Mg2LaSnGe (I4mm)

The starting structure is a calculated one from the Open Quantum Materials Database.

Method
We optimised the atoms and lattice with plane-wave PBEsol in our DFT code, keeping the symmetry. We then ran the hybrid HSE06 (our DFT code) on the result. For comparison we relaxed it with the machine-learned potential PET-MAD-S 1.6 and r2SCAN (our DFT code).

Computing times, on virtual CPUs of a shared AMD EPYC server
Method | k-points | One run
PBEsol (our DFT code) | 9×9×9 | 36 s on 1 CPU
r2SCAN (our DFT code) | 9×9×9 | 33 s on 1 CPU
OFR2 (VASP) | 9×9×9 | not given
MS-PBEl (VASP) | 9×9×9 | not given
HSE06 (our DFT code) | 9×9×9 | 60 s on 8 CPUs
PET-MAD-S 1.6 | n/a | under 1 s on 1 CPU
One run is the wall time to compute the 5-atom cell from scratch, at fixed geometry with those k-points, plus any analysis of its bands, orbitals and charges, which differs between methods.

HSE06 tends to make a metal's bands too wide and its moments too large, so a GGA is often nearer to measurement. The density of states is a broadened average over interpolated bands, and can be 20% or more from the value at the Fermi level itself.

Properties
Property | Method and value
Formation energy (eV/atom) | PBEsol gives −0.538, PET-MAD-S 1.6 gives −0.612, r2SCAN gives −0.577
Volume per atom (Å³) | PBEsol gives 23.95, PET-MAD-S 1.6 gives 24.36, r2SCAN gives 24.57
Bulk modulus (GPa) | PBEsol gives 58, PET-MAD-S 1.6 gives 62, r2SCAN gives 58
Density of states at E_F (states/eV per atom) | PBEsol gives 0.47, HSE06 gives 0.38, r2SCAN gives 0.45
Shear modulus (GPa) | PBEsol gives 26, PET-MAD-S 1.6 gives 32, r2SCAN gives 26
Debye temperature from elasticity (K) | PBEsol gives 259, PET-MAD-S 1.6 gives 284, r2SCAN gives 260
Highest phonon at Γ (cm⁻¹) | PBEsol gives 276, PET-MAD-S 1.6 gives 278, r2SCAN gives 274

It has no band gap in PBEsol. It has none in HSE06 either.

Stability
At 0 K, PBEsol finds no imaginary vibration at the zone centre.

Structure
The crystal is tetragonal (I4mm). Its primitive cell in extended XYZ format, in Å:
5
Lattice="0 -4.4125 0 -4.4125 0 0 2.2062 -2.2062 -6.1495" pbc="T T T"
Mg -2.206 -4.412 -3.208
Mg 0 -2.206 -3.208
Ge 0 -4.413 -4.83
Sn -2.206 -2.206 -1.366
La -2.206 -2.206 -6.129